Crystal record: LaRu2Ga2 (I4/mmm)

The starting structure is a calculated one from the Open Quantum Materials Database.

How was it computed?
We optimised the atoms and lattice with plane-wave r2SCAN in our DFT code, keeping the symmetry. For comparison we relaxed it with the hybrid HSE06 (our DFT code).

Computing times, on virtual CPUs of a shared AMD EPYC server
Method | k-points | One run
r2SCAN (our DFT code) | 11×11×11 | 56 s on 1 CPU
r2SCAN (VASP) | 11×11×11 | not given
r2SCAN+SOC (our DFT code) | 11×11×11 | 54 s on 2 CPUs
rMS-RPBEl (VASP) | 11×11×11 | not given
HSE06 (our DFT code) | 9×9×9 | 30 s on 8 CPUs
PBEsol+DMFT (w2dynamics) | 10×10×10 | not given
One run is the wall time to compute the 5-atom cell from scratch, at fixed geometry with those k-points, plus any analysis of its bands, orbitals and charges, which differs between methods. DMFT's k-points and times are for primitive cells, which can have fewer atoms, and one run covers its bands and all the iterations of its loop.

The plasma energy is the unscreened one, from the bands' slopes on the Fermi surface, which was sampled on a fine grid of its own, and not on the k-mesh. It is not the plasmon's energy, which is shifted by transitions between bands. Among metals that have been measured, Drude fits to optical data mostly come within 10% of such values for simple and noble metals. They are up to about 40% lower for transition metals and their compounds, and lower still for strongly correlated ones. The mean over directions is a root mean square. The product ρλ of resistivity and mean free path follows from the Fermi surface alone, which was sampled on a fine grid of its own, and not on the k-mesh. It assumes one mean free path λ for all electrons, and gives neither ρ nor λ by itself. The smaller it is, the less resistivity a thin film's or wire's surfaces add. As a guide to real films it is rough: among metals that have been measured, fits to resistivity against thickness match it for some, and are larger for most, at times tenfold. The mean over directions is a harmonic one. HSE06 tends to make a metal's bands too wide and its moments too large, so a GGA is often nearer to measurement.

Where are the atoms?
The crystal is tetragonal (I4/mmm). Its primitive cell in JSON:
{"lattice_angstrom": [[-2.2321, 2.2321, 4.7223], [2.2321, -2.2321, 4.7223], [2.2321, 2.2321, -4.7223]], "species": ["Ga", "Ga", "Ru", "Ru", "La"], "fractional": [[0.3609, 0.3609, 0.0], [0.6391, 0.6391, 0.0], [0.75, 0.25, 0.5], [0.25, 0.75, 0.5], [0.0, 0.0, 0.0]]}

What is known of its stability?
At 0 K, HSE06 finds no imaginary vibration at the zone centre, though the machine-learned potential PET-OMAD-S finds almost no stiffness against one strain.

What does the calculation predict?
Property | Method and value
Formation energy (eV/atom) | r2SCAN gives −0.484, HSE06 gives −0.554
Volume per atom (Å³) | r2SCAN gives 18.82, HSE06 gives 18.94
Drude plasma energy (mean over directions), in eV | r2SCAN gives 3.65
Resistivity times mean free path, ρλ (mean over directions), in 10⁻¹⁶ Ω m² | r2SCAN gives 14.5

It has no band gap in r2SCAN, and the states at the Fermi level are mainly Ru d. It has none in HSE06 either. Dynamical mean-field theory (PBEsol+DMFT in w2dynamics; U = 4.7 eV and J = 0.62 eV on Ru d; no 4f states) describes the paramagnet at 600 K. Such results depend on U and J. The paramagnet is a Fermi liquid. It has a mass enhancement of 1.2 and no large unscreened d moment.